Relaxed structures: ScInGaN3

A uniaxial stress strained ScInGaN3 along [0001]. Positive strain is tensile. The atoms and the rest of the lattice relaxed, so that the only stress is the imposed one.

ScInGaN3 (P3m1), relaxed in TM (VASP):
{"group": "P3m1", "cell": {"a": 3.181, "c": 7.673}, "sites": [["Ga", "1c", "2/3", "1/3", 0.6633], ["In", "1a", 0, 0, 0.9974], ["N", "1a", 0, 0, 0.5076], ["N", "1b", "1/3", "2/3", 0.8127], ["N", "1c", "2/3", "1/3", 0.1764], ["Sc", "1b", "1/3", "2/3", 0.3426]]}

ScInGaN3 (P3m1), -0.75% uniaxial strain along [0001], relaxed in r2SCAN (VASP):
{"group": "P3m1", "cell": {"a": 3.182, "c": 7.621}, "sites": [["Ga", "1c", "2/3", "1/3", 0.6619], ["In", "1a", 0, 0, 0.9972], ["N", "1a", 0, 0, 0.5082], ["N", "1b", "1/3", "2/3", 0.8138], ["N", "1c", "2/3", "1/3", 0.1765], ["Sc", "1b", "1/3", "2/3", 0.3425]]}

ScInGaN3 (P3m1), -0.75% uniaxial strain along [0001], relaxed in PBEsol (Quantum ESPRESSO):
{"group": "P3m1", "cell": {"a": 3.17, "c": 7.579}, "sites": [["Ga", "1c", "2/3", "1/3", 0.6609], ["In", "1a", 0, 0, 0.9982], ["N", "1a", 0, 0, 0.5064], ["N", "1b", "1/3", "2/3", 0.8131], ["N", "1c", "2/3", "1/3", 0.1786], ["Sc", "1b", "1/3", "2/3", 0.3427]]}

ScInGaN3 (P3m1), -0.75% uniaxial strain along [0001], relaxed in TM (VASP):
{"group": "P3m1", "cell": {"a": 3.186, "c": 7.615}, "sites": [["Ga", "1c", "2/3", "1/3", 0.6621], ["In", "1a", 0, 0, 0.9974], ["N", "1a", 0, 0, 0.5077], ["N", "1b", "1/3", "2/3", 0.8127], ["N", "1c", "2/3", "1/3", 0.1769], ["Sc", "1b", "1/3", "2/3", 0.3431]]}

ScInGaN3 (P3m1), +0.75% uniaxial strain along [0001], relaxed in r2SCAN (VASP):
{"group": "P3m1", "cell": {"a": 3.173, "c": 7.736}, "sites": [["Ga", "1c", "2/3", "1/3", 0.6619], ["In", "1a", 0, 0, 0.9971], ["N", "1a", 0, 0, 0.5083], ["N", "1b", "1/3", "2/3", 0.8138], ["N", "1c", "2/3", "1/3", 0.1766], ["Sc", "1b", "1/3", "2/3", 0.3424]]}

ScInGaN3 (P3m1), +0.75% uniaxial strain along [0001], relaxed in PBEsol (Quantum ESPRESSO):
{"group": "P3m1", "cell": {"a": 3.161, "c": 7.694}, "sites": [["Ga", "1c", "2/3", "1/3", 0.661], ["In", "1a", 0, 0, 0.9982], ["N", "1a", 0, 0, 0.5066], ["N", "1b", "1/3", "2/3", 0.8131], ["N", "1c", "2/3", "1/3", 0.1787], ["Sc", "1b", "1/3", "2/3", 0.3426]]}

ScInGaN3 (P3m1), +0.75% uniaxial strain along [0001], relaxed in TM (VASP):
{"group": "P3m1", "cell": {"a": 3.176, "c": 7.73}, "sites": [["Ga", "1c", "2/3", "1/3", 0.6636], ["In", "1a", 0, 0, 0.9973], ["N", "1a", 0, 0, 0.5076], ["N", "1b", "1/3", "2/3", 0.8125], ["N", "1c", "2/3", "1/3", 0.1762], ["Sc", "1b", "1/3", "2/3", 0.3427]]}

ScInGaN3 (P3m1), +1.5% uniaxial strain along [0001], relaxed in r2SCAN (VASP):
{"group": "P3m1", "cell": {"a": 3.169, "c": 7.794}, "sites": [["Ga", "1c", "2/3", "1/3", 0.6618], ["In", "1a", 0, 0, 0.9971], ["N", "1a", 0, 0, 0.5084], ["N", "1b", "1/3", "2/3", 0.8138], ["N", "1c", "2/3", "1/3", 0.1766], ["Sc", "1b", "1/3", "2/3", 0.3423]]}

ScInGaN3 (P3m1), +1.5% uniaxial strain along [0001], relaxed in PBEsol (Quantum ESPRESSO):
{"group": "P3m1", "cell": {"a": 3.157, "c": 7.751}, "sites": [["Ga", "1c", "2/3", "1/3", 0.661], ["In", "1a", 0, 0, 0.9982], ["N", "1a", 0, 0, 0.5066], ["N", "1b", "1/3", "2/3", 0.813], ["N", "1c", "2/3", "1/3", 0.1787], ["Sc", "1b", "1/3", "2/3", 0.3425]]}

ScInGaN3 (P3m1), +1.5% uniaxial strain along [0001], relaxed in TM (VASP):
{"group": "P3m1", "cell": {"a": 3.172, "c": 7.788}, "sites": [["Ga", "1c", "2/3", "1/3", 0.6638], ["In", "1a", 0, 0, 0.9972], ["N", "1a", 0, 0, 0.5077], ["N", "1b", "1/3", "2/3", 0.8125], ["N", "1c", "2/3", "1/3", 0.1761], ["Sc", "1b", "1/3", "2/3", 0.3428]]}

ScInGaN3 (P3m1), +1.5% uniaxial strain along [0001], other dimensions held, relaxed in r2SCAN (VASP):
{"group": "P3m1", "cell": {"a": 3.177, "c": 7.794}, "sites": [["Ga", "1c", "2/3", "1/3", 0.6618], ["In", "1a", 0, 0, 0.9972], ["N", "1a", 0, 0, 0.5082], ["N", "1b", "1/3", "2/3", 0.8138], ["N", "1c", "2/3", "1/3", 0.1766], ["Sc", "1b", "1/3", "2/3", 0.3423]]}

ScInGaN3 (P3m1), +1.5% uniaxial strain along [0001], other dimensions held, relaxed in PBEsol (Quantum ESPRESSO):
{"group": "P3m1", "cell": {"a": 3.166, "c": 7.751}, "sites": [["Ga", "1c", "2/3", "1/3", 0.661], ["In", "1a", 0, 0, 0.9982], ["N", "1a", 0, 0, 0.5065], ["N", "1b", "1/3", "2/3", 0.8131], ["N", "1c", "2/3", "1/3", 0.1787], ["Sc", "1b", "1/3", "2/3", 0.3425]]}

ScInGaN3 (P3m1), +1.5% uniaxial strain along [0001], other dimensions held, relaxed in TM (VASP):
{"group": "P3m1", "cell": {"a": 3.181, "c": 7.788}, "sites": [["Ga", "1c", "2/3", "1/3", 0.661], ["In", "1a", 0, 0, 0.9968], ["N", "1a", 0, 0, 0.5084], ["N", "1b", "1/3", "2/3", 0.8134], ["N", "1c", "2/3", "1/3", 0.178], ["Sc", "1b", "1/3", "2/3", 0.3423]]}
